Relaxed structures: LaRu2

In LaRu2, one Ru atom in 16 was replaced by Cu or Pt. All runs used one cell of 24 atoms, in which the atoms and the lattice relaxed.

LaRu2 (Fd-3m), relaxed in PBE (Quantum ESPRESSO):
{"group": "Fd-3m", "origin": 2, "cell": {"a": 7.713}, "sites": [["La", "8a", 0.125, 0.125, 0.125], ["Ru", "16d", 0, 0, 0.5]]}

Cu substituting for Ru in LaRu2 (Fd-3m), 1 in 16, relaxed in PBE (Quantum ESPRESSO):
{"group": "R-3m", "cell": {"a": 10.761, "c": 13.669}, "sites": [["Cu", "3a", 0, 0, 0], ["La", "6c", 0, 0, 0.3765], ["La", "18h", 0.0009, 0.5004, 0.3762], ["Ru", "9e", 0, 0.5, 0], ["Ru", "18g", 0, 0.2503, 0.5], ["Ru", "18h", 0.0822, 0.1643, 0.1658]]}

Pt substituting for Ru in LaRu2 (Fd-3m), 1 in 16, relaxed in PBE (Quantum ESPRESSO):
{"group": "R-3m", "cell": {"a": 10.795, "c": 13.692}, "sites": [["La", "6c", 0, 0, 0.3773], ["La", "18h", 0.0011, 0.5006, 0.3757], ["Pt", "3a", 0, 0, 0], ["Ru", "9e", 0, 0.5, 0], ["Ru", "18g", 0, 0.2511, 0.5], ["Ru", "18h", 0.0831, 0.1662, 0.1686]]}
